Relaxed structures: Ni3Sn4

Films of Ni3Sn4 with (001) faces were cut to different thicknesses. Each has the bulk's composition, and bare surfaces. The in-plane lattice was held at the bulk's, and all atoms relaxed.

The (001) surface of Ni3Sn4 (C2/m), 5.1 Å film, relaxed in PBE (VASP):
7
Lattice="6.4868 -0.0002 0 -1.2965 3.8911 0 0 0 16.4209" pbc="T T F"
Sn 1.16 2.548 6.697
Ni 3.331 1.11 6.844
Sn 4.239 3.574 7.03
Ni 1.301 0.433 8.21
Sn 3.552 1.184 9.391
Ni 4.46 3.648 9.577
Sn 0.145 2.21 9.724

The (001) surface of Ni3Sn4 (C2/m), 10.2 Å film, relaxed in PBE (VASP):
14
Lattice="6.4868 -0.0002 0 -1.2965 3.8911 0 0 0 21.5107" pbc="T T F"
Sn 1.164 2.549 6.615
Ni 3.35 1.116 6.766
Sn 4.243 3.575 7.156
Ni 1.293 0.431 8.177
Sn 3.547 1.182 9.256
Sn 0.207 2.231 9.74
Ni 4.429 3.637 9.894
Ni 4.663 1.554 11.617
Sn 2.398 2.961 11.771
Sn 0.355 0.118 12.255
Ni 2.608 0.869 13.333
Sn 4.849 1.616 14.355
Ni 0.552 0.184 14.744
Sn 1.442 2.642 14.895

The (001) surface of Ni3Sn4 (C2/m), 15.3 Å film, relaxed in PBE (VASP):
21
Lattice="6.4868 -0.0002 0 -1.2965 3.8911 0 0 0 26.6004" pbc="T T F"
Sn 1.153 2.546 6.617
Ni 3.34 1.113 6.753
Sn 4.238 3.574 7.14
Ni 1.279 0.426 8.183
Sn 3.549 1.182 9.237
Sn 0.195 2.227 9.736
Ni 4.42 3.634 9.902
Ni 4.693 1.564 11.602
Sn 2.382 2.955 11.713
Sn 0.356 0.119 12.327
Ni 2.601 0.867 13.3
Sn 4.846 1.615 14.273
Sn 1.524 2.669 14.887
Ni 0.51 0.17 14.998
Ni -0.514 1.99 16.698
Sn 3.711 3.398 16.864
Sn 1.654 0.551 17.363
Ni 3.923 1.307 18.417
Sn -0.332 2.051 19.46
Ni 1.863 0.621 19.847
Sn 2.753 3.079 19.984
